Relaxed structures: La2AgCu

In La2AgCu, every Ag atom was replaced by Pd, Cd or Au. Each began in the structure of La2AgCu, and the atoms and the lattice relaxed within its symmetry.

La2AgCu (P4/mmm), relaxed in PBEsol (our DFT code):
{"group": "P4/mmm", "cell": {"a": 3.683, "c": 7.233}, "sites": [["Ag", "1d", 0.5, 0.5, 0.5], ["Cu", "1c", 0.5, 0.5, 0], ["La", "2g", 0, 0, 0.2289]]}

La2AgCu (P4/mmm), relaxed in GAM (VASP):
{"group": "P4/mmm", "cell": {"a": 3.808, "c": 7.746}, "sites": [["Ag", "1d", 0.5, 0.5, 0.5], ["Cu", "1c", 0.5, 0.5, 0], ["La", "2g", 0, 0, 0.2318]]}

La2AgCu (P4/mmm), relaxed in HSE06 (our DFT code):
{"group": "P4/mmm", "cell": {"a": 3.757, "c": 7.552}, "sites": [["Ag", "1d", 0.5, 0.5, 0.5], ["Cu", "1c", 0.5, 0.5, 0], ["La", "2g", 0, 0, 0.2365]]}

La2AgCu (P4/mmm), relaxed in LDA (CP2K):
{"group": "P4/mmm", "cell": {"a": 3.655, "c": 7.254}, "sites": [["Ag", "1d", 0.5, 0.5, 0.5], ["Cu", "1c", 0.5, 0.5, 0], ["La", "2g", 0, 0, 0.2324]]}

La2PdCu (P4/mmm), unstable to distortion according to a learned potential, relaxed in GAM (VASP):
{"group": "P4/mmm", "cell": {"a": 3.755, "c": 7.427}, "sites": [["Cu", "1c", 0.5, 0.5, 0], ["La", "2g", 0, 0, 0.2477], ["Pd", "1d", 0.5, 0.5, 0.5]]}

La2PdCu (P4/mmm), unstable to distortion according to a learned potential, relaxed in r2SCAN+SOC (our DFT code):
{"group": "P4/mmm", "cell": {"a": 3.68, "c": 7.235}, "sites": [["Cu", "1c", 0.5, 0.5, 0], ["La", "2g", 0, 0, 0.248], ["Pd", "1d", 0.5, 0.5, 0.5]]}

La2PdCu (P4/mmm), unstable to distortion according to a learned potential, relaxed in HSE06 (our DFT code):
{"group": "P4/mmm", "cell": {"a": 3.693, "c": 7.304}, "sites": [["Cu", "1c", 0.5, 0.5, 0], ["La", "2g", 0, 0, 0.2494], ["Pd", "1d", 0.5, 0.5, 0.5]]}

La2CdCu (P4/mmm), relaxed in PBEsol (our DFT code):
{"group": "P4/mmm", "cell": {"a": 3.705, "c": 7.494}, "sites": [["Cd", "1d", 0.5, 0.5, 0.5], ["Cu", "1c", 0.5, 0.5, 0], ["La", "2g", 0, 0, 0.2206]]}

La2CdCu (P4/mmm), relaxed in GAM (VASP):
{"group": "P4/mmm", "cell": {"a": 3.844, "c": 7.882}, "sites": [["Cd", "1d", 0.5, 0.5, 0.5], ["Cu", "1c", 0.5, 0.5, 0], ["La", "2g", 0, 0, 0.2251]]}

La2CdCu (P4/mmm), relaxed in r2SCAN+SOC (our DFT code):
{"group": "P4/mmm", "cell": {"a": 3.769, "c": 7.625}, "sites": [["Cd", "1d", 0.5, 0.5, 0.5], ["Cu", "1c", 0.5, 0.5, 0], ["La", "2g", 0, 0, 0.2215]]}

La2CdCu (P4/mmm), relaxed in HSE06 (our DFT code):
{"group": "P4/mmm", "cell": {"a": 3.784, "c": 7.721}, "sites": [["Cd", "1d", 0.5, 0.5, 0.5], ["Cu", "1c", 0.5, 0.5, 0], ["La", "2g", 0, 0, 0.2231]]}

La2CdCu (P4/mmm), relaxed in LDA (CP2K):
{"group": "P4/mmm", "cell": {"a": 3.679, "c": 7.515}, "sites": [["Cd", "1d", 0.5, 0.5, 0.5], ["Cu", "1c", 0.5, 0.5, 0], ["La", "2g", 0, 0, 0.2239]]}

La2AuCu (P4/mmm), unstable to distortion according to a learned potential, relaxed in PBEsol (our DFT code):
{"group": "P4/mmm", "cell": {"a": 3.659, "c": 7.268}, "sites": [["Au", "1d", 0.5, 0.5, 0.5], ["Cu", "1c", 0.5, 0.5, 0], ["La", "2g", 0, 0, 0.2393]]}

La2AuCu (P4/mmm), unstable to distortion according to a learned potential, relaxed in GAM (VASP):
{"group": "P4/mmm", "cell": {"a": 3.809, "c": 7.595}, "sites": [["Au", "1d", 0.5, 0.5, 0.5], ["Cu", "1c", 0.5, 0.5, 0], ["La", "2g", 0, 0, 0.2397]]}

La2AuCu (P4/mmm), unstable to distortion according to a learned potential, relaxed in r2SCAN+SOC (our DFT code):
{"group": "P4/mmm", "cell": {"a": 3.714, "c": 7.395}, "sites": [["Au", "1d", 0.5, 0.5, 0.5], ["Cu", "1c", 0.5, 0.5, 0], ["La", "2g", 0, 0, 0.2424]]}

La2AuCu (P4/mmm), unstable to distortion according to a learned potential, relaxed in HSE06 (our DFT code):
{"group": "P4/mmm", "cell": {"a": 3.741, "c": 7.461}, "sites": [["Au", "1d", 0.5, 0.5, 0.5], ["Cu", "1c", 0.5, 0.5, 0], ["La", "2g", 0, 0, 0.2453]]}

La2CdCu (P4/mmm), held on the lattice of La2AgCu, relaxed in r2SCAN (our DFT code):
{"group": "P4/mmm", "cell": {"a": 3.727, "c": 7.453}, "sites": [["Cd", "1d", 0.5, 0.5, 0.5], ["Cu", "1c", 0.5, 0.5, 0], ["La", "2g", 0, 0, 0.2206]]}

La2CdCu (P4/mmm), held on the lattice of La2AgCu, relaxed in PBEsol (our DFT code):
{"group": "P4/mmm", "cell": {"a": 3.683, "c": 7.234}, "sites": [["Cd", "1d", 0.5, 0.5, 0.5], ["Cu", "1c", 0.5, 0.5, 0], ["La", "2g", 0, 0, 0.2202]]}

La2CdCu (P4/mmm), held on the lattice of La2AgCu, relaxed in GAM (VASP):
{"group": "P4/mmm", "cell": {"a": 3.808, "c": 7.744}, "sites": [["Cd", "1d", 0.5, 0.5, 0.5], ["Cu", "1c", 0.5, 0.5, 0], ["La", "2g", 0, 0, 0.2243]]}

La2CdCu (P4/mmm), held on the lattice of La2AgCu, relaxed in r2SCAN+SOC (our DFT code):
{"group": "P4/mmm", "cell": {"a": 3.727, "c": 7.454}, "sites": [["Cd", "1d", 0.5, 0.5, 0.5], ["Cu", "1c", 0.5, 0.5, 0], ["La", "2g", 0, 0, 0.221]]}

La2CdCu (P4/mmm), held on the lattice of La2AgCu, relaxed in HSE06 (our DFT code):
{"group": "P4/mmm", "cell": {"a": 3.757, "c": 7.551}, "sites": [["Cd", "1d", 0.5, 0.5, 0.5], ["Cu", "1c", 0.5, 0.5, 0], ["La", "2g", 0, 0, 0.2224]]}
